Relaxed structures: AgCuAl

In AgCuAl, every Al atom was replaced by In, Sn or Pt. Each began in the structure of AgCuAl, and the atoms and the lattice relaxed within its symmetry.

AgCuAl (F-43m), relaxed in PBE (GPAW):
{"group": "F-43m", "cell": {"a": 5.934}, "sites": [["Ag", "4c", 0.25, 0.25, 0.25], ["Al", "4d", 0.25, 0.25, 0.75], ["Cu", "4a", 0, 0, 0]]}

AgCuAl (F-43m), relaxed in revPBE (SIESTA):
{"group": "F-43m", "cell": {"a": 5.989}, "sites": [["Ag", "4c", 0.25, 0.25, 0.25], ["Al", "4d", 0.25, 0.25, 0.75], ["Cu", "4a", 0, 0, 0]]}

AgCuIn (F-43m), relaxed in PBE (GPAW):
{"group": "F-43m", "cell": {"a": 6.197}, "sites": [["Ag", "4c", 0.25, 0.25, 0.25], ["Cu", "4a", 0, 0, 0], ["In", "4d", 0.25, 0.25, 0.75]]}

AgCuIn (F-43m), relaxed in r2SCAN (our DFT code):
{"group": "F-43m", "cell": {"a": 6.117}, "sites": [["Ag", "4c", 0.25, 0.25, 0.25], ["Cu", "4a", 0, 0, 0], ["In", "4d", 0.25, 0.25, 0.75]]}

AgCuIn (F-43m), relaxed in revPBE (SIESTA):
{"group": "F-43m", "cell": {"a": 6.284}, "sites": [["Ag", "4c", 0.25, 0.25, 0.25], ["Cu", "4a", 0, 0, 0], ["In", "4d", 0.25, 0.25, 0.75]]}

AgCuSn (F-43m), relaxed in PBE (GPAW):
{"group": "F-43m", "cell": {"a": 6.198}, "sites": [["Ag", "4c", 0.25, 0.25, 0.25], ["Cu", "4a", 0, 0, 0], ["Sn", "4d", 0.25, 0.25, 0.75]]}

AgCuSn (F-43m), relaxed in revPBE (SIESTA):
{"group": "F-43m", "cell": {"a": 6.283}, "sites": [["Ag", "4c", 0.25, 0.25, 0.25], ["Cu", "4a", 0, 0, 0], ["Sn", "4d", 0.25, 0.25, 0.75]]}

AgCuPt (F-43m), relaxed in PBE (GPAW):
{"group": "F-43m", "cell": {"a": 5.905}, "sites": [["Ag", "4c", 0.25, 0.25, 0.25], ["Cu", "4a", 0, 0, 0], ["Pt", "4d", 0.25, 0.25, 0.75]]}

AgCuPt (F-43m), relaxed in r2SCAN (our DFT code):
{"group": "F-43m", "cell": {"a": 5.834}, "sites": [["Ag", "4c", 0.25, 0.25, 0.25], ["Cu", "4a", 0, 0, 0], ["Pt", "4d", 0.25, 0.25, 0.75]]}

AgCuPt (F-43m), relaxed in revPBE (SIESTA):
{"group": "F-43m", "cell": {"a": 5.966}, "sites": [["Ag", "4c", 0.25, 0.25, 0.25], ["Cu", "4a", 0, 0, 0], ["Pt", "4d", 0.25, 0.25, 0.75]]}

AgCuSn (F-43m), held on the lattice of AgCuAl, relaxed in PBEsol (our DFT code):
{"group": "F-43m", "cell": {"a": 5.831}, "sites": [["Ag", "4c", 0.25, 0.25, 0.25], ["Cu", "4a", 0, 0, 0], ["Sn", "4d", 0.25, 0.25, 0.75]]}

AgCuSn (F-43m), held on the lattice of AgCuAl, relaxed in PBE (GPAW):
{"group": "F-43m", "cell": {"a": 5.935}, "sites": [["Ag", "4c", 0.25, 0.25, 0.25], ["Cu", "4a", 0, 0, 0], ["Sn", "4d", 0.25, 0.25, 0.75]]}

AgCuSn (F-43m), held on the lattice of AgCuAl, relaxed in r2SCAN (our DFT code):
{"group": "F-43m", "cell": {"a": 5.865}, "sites": [["Ag", "4c", 0.25, 0.25, 0.25], ["Cu", "4a", 0, 0, 0], ["Sn", "4d", 0.25, 0.25, 0.75]]}

AgCuSn (F-43m), held on the lattice of AgCuAl, relaxed in revPBE (SIESTA):
{"group": "F-43m", "cell": {"a": 5.989}, "sites": [["Ag", "4c", 0.25, 0.25, 0.25], ["Cu", "4a", 0, 0, 0], ["Sn", "4d", 0.25, 0.25, 0.75]]}
